Relaxed structures: Sc2V2O7

In Sc2V2O7, a fraction x of the V atoms was replaced by Nb. Every composition used one cell of 11 atoms with 2 of these sites, and the atoms and the lattice relaxed.

Sc2V2O7 (C2/m), spin-polarized, relaxed in SOGGA (VASP):
{"group": "C2/m", "cell": {"a": 6.212, "b": 8.891, "c": 5.077, "beta": 99.69}, "sites": [["O", "2c", 0, 0, 0.5], ["O", "4i", 0.0716, 0.5, 0.2702], ["O", "8j", 0.2261, 0.1702, 0.202], ["Sc", "4g", 0, 0.3135, 0], ["V", "4i", 0.2461, 0.5, 0.6045]]}

Sc2V2O7 (C2/m), spin-polarized, relaxed in HISS (our DFT code):
{"group": "C2/m", "cell": {"a": 6.182, "b": 8.921, "c": 5.08, "beta": 99.63}, "sites": [["O", "2c", 0, 0, 0.5], ["O", "4i", 0.0717, 0.5, 0.2722], ["O", "8j", 0.2243, 0.1684, 0.2006], ["Sc", "4g", 0, 0.3144, 0], ["V", "4i", 0.2481, 0.5, 0.6057]]}

Sc2NbVO7 (Cm), spin-polarized, relaxed in PBEsol (our DFT code):
{"group": "Cm", "cell": {"a": 6.326, "b": 8.885, "c": 5.255, "beta": 99.63}, "sites": [["Nb", "2a", 0.2557, 0, 0.401], ["O", "2a", 0.0694, 0.5, 0.2641], ["O", "2a", 0.4296, 0, 0.7436], ["O", "2a", 0.4944, 0.5, 0.4975], ["O", "4b", 0.2315, 0.1776, 0.2012], ["O", "4b", 0.2723, 0.3243, 0.7977], ["Sc", "4b", 0.0052, 0.3118, 0.9946], ["V", "2a", 0.2327, 0.5, 0.6068]]}

Sc2NbVO7 (Cm), spin-polarized, relaxed in SOGGA (VASP):
{"group": "Cm", "cell": {"a": 6.326, "b": 8.878, "c": 5.25, "beta": 99.5}, "sites": [["Nb", "2a", 0.2561, 0, 0.4016], ["O", "2a", 0.0692, 0.5, 0.2636], ["O", "2a", 0.4294, 0, 0.7434], ["O", "2a", 0.4948, 0.5, 0.4978], ["O", "4b", 0.2318, 0.1776, 0.2022], ["O", "4b", 0.2721, 0.324, 0.7969], ["Sc", "4b", 0.0053, 0.3115, 0.9946], ["V", "2a", 0.2321, 0.5, 0.6061]]}

Sc2NbVO7 (Cm), spin-polarized, relaxed in HSE06 (our DFT code):
{"group": "Cm", "cell": {"a": 6.393, "b": 8.952, "c": 5.273, "beta": 100.22}, "sites": [["Nb", "2a", 0.253, 0, 0.397], ["O", "2a", 0.0025, 0, 0.4981], ["O", "2a", 0.0638, 0.5, 0.2629], ["O", "2a", 0.4321, 0, 0.7343], ["O", "4b", 0.2285, 0.1742, 0.2007], ["O", "4b", 0.2717, 0.3235, 0.8053], ["Sc", "4b", 0.0061, 0.3124, 0.993], ["V", "2a", 0.236, 0.5, 0.6099]]}

Sc2NbVO7 (Cm), spin-polarized, relaxed in HISS (our DFT code):
{"group": "Cm", "cell": {"a": 6.391, "b": 8.927, "c": 5.261, "beta": 100.15}, "sites": [["Nb", "2a", 0.2531, 0, 0.3973], ["O", "2a", 0.0038, 0, 0.4985], ["O", "2a", 0.0625, 0.5, 0.2629], ["O", "2a", 0.4329, 0, 0.7331], ["O", "4b", 0.2286, 0.1737, 0.2009], ["O", "4b", 0.2712, 0.323, 0.8054], ["Sc", "4b", 0.0058, 0.3122, 0.993], ["V", "2a", 0.2365, 0.5, 0.6097]]}

Sc2Nb2O7 (C2/m), relaxed in PBEsol (our DFT code):
{"group": "C2/m", "cell": {"a": 6.199, "b": 8.965, "c": 5.463, "beta": 100.82}, "sites": [["Nb", "4i", 0.2252, 0.5, 0.6053], ["O", "2c", 0, 0, 0.5], ["O", "4i", 0.0834, 0.5, 0.2406], ["O", "8j", 0.2358, 0.1823, 0.2079], ["Sc", "4g", 0, 0.3157, 0]]}

Sc2Nb2O7 (C2/m), relaxed in SOGGA (VASP):
{"group": "C2/m", "cell": {"a": 6.193, "b": 8.961, "c": 5.452, "beta": 100.71}, "sites": [["Nb", "4i", 0.2249, 0.5, 0.6051], ["O", "2c", 0, 0, 0.5], ["O", "4i", 0.084, 0.5, 0.2408], ["O", "8j", 0.2361, 0.1824, 0.2091], ["Sc", "4g", 0, 0.3155, 0]]}

Sc2Nb2O7 (C2/m), relaxed in HSE06 (our DFT code):
{"group": "C2/m", "cell": {"a": 6.16, "b": 9.059, "c": 5.489, "beta": 101.8}, "sites": [["Nb", "4i", 0.2237, 0.5, 0.6098], ["O", "2c", 0, 0, 0.5], ["O", "4i", 0.0847, 0.5, 0.2396], ["O", "8j", 0.2362, 0.1803, 0.2077], ["Sc", "4g", 0, 0.3178, 0]]}

Sc2Nb2O7 (C2/m), relaxed in HISS (our DFT code):
{"group": "C2/m", "cell": {"a": 6.138, "b": 9.039, "c": 5.485, "beta": 101.82}, "sites": [["Nb", "4i", 0.223, 0.5, 0.6089], ["O", "2c", 0, 0, 0.5], ["O", "4i", 0.0837, 0.5, 0.2392], ["O", "8j", 0.2366, 0.1801, 0.2077], ["Sc", "4g", 0, 0.3172, 0]]}
